Relaxed structures: Hf2ZrMoN4

Hydrostatic pressure was applied to Hf2ZrMoN4. The atoms and the lattice relaxed at each pressure.

Hf2ZrMoN4 (P4mm), unstable to distortion according to a learned potential, relaxed in r2SCAN (VASP):
{"group": "P4mm", "cell": {"a": 3.179, "c": 9.025}, "sites": [["Hf", "1a", 0, 0, 0.4982], ["Hf", "1b", 0.5, 0.5, 0.7645], ["Mo", "1a", 0, 0, 0.005], ["N", "1a", 0, 0, 0.2582], ["N", "1a", 0, 0, 0.7459], ["N", "1b", 0.5, 0.5, 0.5028], ["N", "1b", 0.5, 0.5, 0.9942], ["Zr", "1b", 0.5, 0.5, 0.2311]]}

Hf2ZrMoN4 (P4mm), unstable to distortion according to a learned potential, relaxed in PBEsol (VASP):
{"group": "P4mm", "cell": {"a": 3.154, "c": 8.932}, "sites": [["Hf", "1a", 0, 0, 0.4992], ["Hf", "1b", 0.5, 0.5, 0.76], ["Mo", "1a", 0, 0, 0.0027], ["N", "1a", 0, 0, 0.252], ["N", "1a", 0, 0, 0.7497], ["N", "1b", 0.5, 0.5, 0.502], ["N", "1b", 0.5, 0.5, 0.9965], ["Zr", "1b", 0.5, 0.5, 0.2379]]}

Hf2ZrMoN4 (P4mm), at 2 GPa, relaxed in r2SCAN (VASP):
{"group": "P4mm", "cell": {"a": 3.171, "c": 9.0}, "sites": [["Hf", "1a", 0, 0, 0.4984], ["Hf", "1b", 0.5, 0.5, 0.7639], ["Mo", "1a", 0, 0, 0.0049], ["N", "1a", 0, 0, 0.2577], ["N", "1a", 0, 0, 0.7463], ["N", "1b", 0.5, 0.5, 0.5027], ["N", "1b", 0.5, 0.5, 0.9943], ["Zr", "1b", 0.5, 0.5, 0.2318]]}

Hf2ZrMoN4 (P4mm), at 2 GPa, relaxed in PBE (Quantum ESPRESSO):
{"group": "P4mm", "cell": {"a": 3.18, "c": 9.015}, "sites": [["Hf", "1a", 0, 0, 0.4986], ["Hf", "1b", 0.5, 0.5, 0.7615], ["Mo", "1a", 0, 0, 0.0037], ["N", "1a", 0, 0, 0.253], ["N", "1a", 0, 0, 0.749], ["N", "1b", 0.5, 0.5, 0.5018], ["N", "1b", 0.5, 0.5, 0.9964], ["Zr", "1b", 0.5, 0.5, 0.236]]}

Hf2ZrMoN4 (P4mm), at 2 GPa, relaxed in PBEsol (VASP):
{"group": "P4mm", "cell": {"a": 3.147, "c": 8.911}, "sites": [["Hf", "1a", 0, 0, 0.4992], ["Hf", "1b", 0.5, 0.5, 0.7597], ["Mo", "1a", 0, 0, 0.0026], ["N", "1a", 0, 0, 0.2519], ["N", "1a", 0, 0, 0.7498], ["N", "1b", 0.5, 0.5, 0.502], ["N", "1b", 0.5, 0.5, 0.9965], ["Zr", "1b", 0.5, 0.5, 0.2383]]}

Hf2ZrMoN4 (P4mm), at 4 GPa, relaxed in r2SCAN (VASP):
{"group": "P4mm", "cell": {"a": 3.163, "c": 8.977}, "sites": [["Hf", "1a", 0, 0, 0.4986], ["Hf", "1b", 0.5, 0.5, 0.7634], ["Mo", "1a", 0, 0, 0.0047], ["N", "1a", 0, 0, 0.2573], ["N", "1a", 0, 0, 0.7466], ["N", "1b", 0.5, 0.5, 0.5026], ["N", "1b", 0.5, 0.5, 0.9945], ["Zr", "1b", 0.5, 0.5, 0.2325]]}

Hf2ZrMoN4 (P4mm), at 4 GPa, relaxed in PBE (Quantum ESPRESSO):
{"group": "P4mm", "cell": {"a": 3.173, "c": 8.992}, "sites": [["Hf", "1a", 0, 0, 0.4986], ["Hf", "1b", 0.5, 0.5, 0.7612], ["Mo", "1a", 0, 0, 0.0036], ["N", "1a", 0, 0, 0.2529], ["N", "1a", 0, 0, 0.7491], ["N", "1b", 0.5, 0.5, 0.5018], ["N", "1b", 0.5, 0.5, 0.9965], ["Zr", "1b", 0.5, 0.5, 0.2364]]}

Hf2ZrMoN4 (P4mm), at 4 GPa, relaxed in PBEsol (VASP):
{"group": "P4mm", "cell": {"a": 3.14, "c": 8.891}, "sites": [["Hf", "1a", 0, 0, 0.4992], ["Hf", "1b", 0.5, 0.5, 0.7594], ["Mo", "1a", 0, 0, 0.0025], ["N", "1a", 0, 0, 0.2518], ["N", "1a", 0, 0, 0.7498], ["N", "1b", 0.5, 0.5, 0.502], ["N", "1b", 0.5, 0.5, 0.9966], ["Zr", "1b", 0.5, 0.5, 0.2386]]}

Hf2ZrMoN4 (P4mm), at 6 GPa, relaxed in r2SCAN (VASP):
{"group": "P4mm", "cell": {"a": 3.156, "c": 8.955}, "sites": [["Hf", "1a", 0, 0, 0.4987], ["Hf", "1b", 0.5, 0.5, 0.7629], ["Mo", "1a", 0, 0, 0.0045], ["N", "1a", 0, 0, 0.2569], ["N", "1a", 0, 0, 0.7468], ["N", "1b", 0.5, 0.5, 0.5024], ["N", "1b", 0.5, 0.5, 0.9946], ["Zr", "1b", 0.5, 0.5, 0.2331]]}

Hf2ZrMoN4 (P4mm), at 6 GPa, relaxed in PBE (Quantum ESPRESSO):
{"group": "P4mm", "cell": {"a": 3.166, "c": 8.969}, "sites": [["Hf", "1a", 0, 0, 0.4987], ["Hf", "1b", 0.5, 0.5, 0.7608], ["Mo", "1a", 0, 0, 0.0035], ["N", "1a", 0, 0, 0.2528], ["N", "1a", 0, 0, 0.7492], ["N", "1b", 0.5, 0.5, 0.5018], ["N", "1b", 0.5, 0.5, 0.9966], ["Zr", "1b", 0.5, 0.5, 0.2368]]}

Hf2ZrMoN4 (P4mm), at 6 GPa, relaxed in PBEsol (VASP):
{"group": "P4mm", "cell": {"a": 3.134, "c": 8.871}, "sites": [["Hf", "1a", 0, 0, 0.4992], ["Hf", "1b", 0.5, 0.5, 0.7592], ["Mo", "1a", 0, 0, 0.0024], ["N", "1a", 0, 0, 0.2518], ["N", "1a", 0, 0, 0.7499], ["N", "1b", 0.5, 0.5, 0.502], ["N", "1b", 0.5, 0.5, 0.9967], ["Zr", "1b", 0.5, 0.5, 0.2389]]}
